Relaxed structures: V2Al3

In V2Al3, a fraction x of the Al atoms was replaced by Ga. Every composition used one cell of 10 atoms with 6 of these sites, and the atoms and the lattice relaxed.

V2Al3 (C2/m), relaxed in PBEsol (GPAW):
{"group": "C2/m", "cell": {"a": 9.159, "b": 3.361, "c": 6.43, "beta": 133.65}, "sites": [["Al", "2a", 0, 0, 0], ["Al", "4i", 0.1844, 0, 0.7782], ["V", "4i", 0.1113, 0.5, 0.3891]]}

V4Al5Ga (P-1), relaxed in PBEsol (GPAW):
{"group": "P-1", "cell": {"a": 4.893, "b": 4.936, "c": 6.715, "alpha": 70.12, "beta": 69.92, "gamma": 84.94}, "sites": [["Al", "1b", 0, 0, 0.5], ["Al", "2i", 0.4072, 0.778, 0.2035], ["Al", "2i", 0.4114, 0.7786, 0.7027], ["Ga", "1a", 0, 0, 0], ["V", "2i", 0.1664, 0.3896, 0.6123], ["V", "2i", 0.1667, 0.3863, 0.1106]]}

V2AlGa2 (P1), relaxed in r2SCAN (VASP):
10
Lattice="4.5751 -1.6939 0.0261 0.1658 1.6935 4.6034 0.0006 -6.7739 -0.0001" pbc="T T T"
Ga 4.566 -5.081 0.039
Ga 4.565 -1.694 0.039
Al 1.904 -5.08 1.004
Al 1.904 -1.693 1.004
V 3.872 -6.774 1.809
V 3.871 -3.387 1.809
V 0.881 -3.387 2.842
V 0.881 0 2.842
Ga 2.837 -5.081 3.591
Ga 2.837 -1.694 3.591

V2AlGa2 (P1), relaxed in PBEsol (GPAW):
10
Lattice="4.5893 -1.6769 0.0346 0.1746 1.6764 4.638 0.0008 -6.7055 0" pbc="T T T"
Ga 4.57 -5.03 0.044
Ga 4.569 -1.677 0.044
Al 1.915 -5.029 1.029
Al 1.915 -1.677 1.029
V 3.897 -6.705 1.837
V 3.897 -3.353 1.837
V 0.89 -3.353 2.864
V 0.889 -0.001 2.864
Ga 2.848 -5.029 3.606
Ga 2.847 -1.677 3.606

V4AlGa5 (P1), relaxed in PBEsol (GPAW):
10
Lattice="4.5699 -1.6791 0.0455 0.1852 1.6785 4.6497 0.0006 -6.7149 0.0003" pbc="T T T"
Ga 0.004 -6.713 0.002
Ga 4.546 -5.04 0.053
Al 1.908 -5.036 1.033
Ga 1.907 -1.68 1.066
V 3.878 -6.723 1.848
V 3.873 -3.348 1.841
V 0.897 -3.355 2.872
V 0.888 -0.005 2.861
Ga 2.843 -5.041 3.606
Ga 2.852 -1.673 3.647

V2Ga3 (P-1), relaxed in PBEsol (GPAW):
{"group": "P-1", "cell": {"a": 3.359, "b": 4.852, "c": 4.961, "alpha": 80.49, "beta": 70.21, "gamma": 69.76}, "sites": [["Ga", "1a", 0, 0, 0], ["Ga", "2i", 0.1836, 0.4079, 0.2248], ["V", "2i", 0.3917, 0.8301, 0.3868]]}
